Relaxed structures: Ba3TiFe2O9

One point defect at a time was put into Ba3TiFe2O9: O vacancy (site 2 of 3); Fe vacancy (site 3 of 3). The perfect cell has 30 atoms. Its lattice was held, and the atoms relaxed.

Ba3TiFe2O9 (P-3m1), spin-polarized, relaxed in PBEsol (Quantum ESPRESSO):
{"group": "P-3m1", "cell": {"a": 5.612, "c": 13.635}, "sites": [["Ba", "2c", 0, 0, 0.2471], ["Ba", "2d", "1/3", "2/3", 0.5947], ["Ba", "2d", "1/3", "2/3", 0.9095], ["Fe", "1a", 0, 0, 0], ["Fe", "1b", 0, 0, 0.5], ["Fe", "2d", "1/3", "2/3", 0.1556], ["O", "6i", 0.036, 0.518, 0.2483], ["O", "6i", 0.1623, 0.3247, 0.4216], ["O", "6i", 0.1714, 0.3427, 0.0824], ["Ti", "2d", "1/3", "2/3", 0.3475]]}

A neutral O vacancy (site 2 of 3) in Ba3TiFe2O9 (P-3m1), 30-atom cell, spin-polarized, relaxed in PBEsol (Quantum ESPRESSO):
29
Lattice="5.6119 0 0 -2.8059 4.86 0 0 0 13.6354" pbc="T T T"
Fe 2.694 4.795 0.149
O 0.049 1.638 1.034
O -1.363 4.083 1.034
O 1.333 4.01 1.119
Ba 2.825 1.631 1.293
Fe -0.016 3.231 2.112
O -1.295 2.493 3.287
O 1.233 2.491 3.309
O -0.032 4.682 3.309
Ba 2.799 4.856 3.385
Ti -0.019 3.229 4.713
Ba 2.785 1.608 5.501
O 1.377 4.035 5.647
O -0.025 1.619 5.68
O -1.416 4.029 5.68
Fe 2.783 4.847 6.797
O 1.375 0.794 8.008
O 4.15 0.767 7.97
O 2.74 3.211 7.97
Ba -0.023 3.227 8.068
Ti 2.79 1.611 8.891
O 4.208 2.43 10.182
Ba 2.797 4.855 10.226
O 2.806 0.209 10.433
O 1.584 2.325 10.433
Fe 2.997 1.73 11.473
Ba 0.045 3.266 12.401
O 4.226 0.854 12.548
O 2.852 3.233 12.548

A neutral Fe vacancy (site 3 of 3) in Ba3TiFe2O9 (P-3m1), 30-atom cell, spin-polarized, relaxed in PBEsol (Quantum ESPRESSO):
{"group": "P-3m1", "cell": {"a": 5.612, "c": 13.635}, "sites": [["Ba", "2c", 0, 0, 0.2435], ["Ba", "2d", "1/3", "2/3", 0.5931], ["Ba", "2d", "1/3", "2/3", 0.9128], ["Fe", "1b", 0, 0, 0.5], ["Fe", "2d", "1/3", "2/3", 0.1515], ["O", "6i", 0.031, 0.5155, 0.2534], ["O", "6i", 0.1598, 0.3196, 0.423], ["O", "6i", 0.1801, 0.3602, 0.0911], ["Ti", "2d", "1/3", "2/3", 0.3418]]}
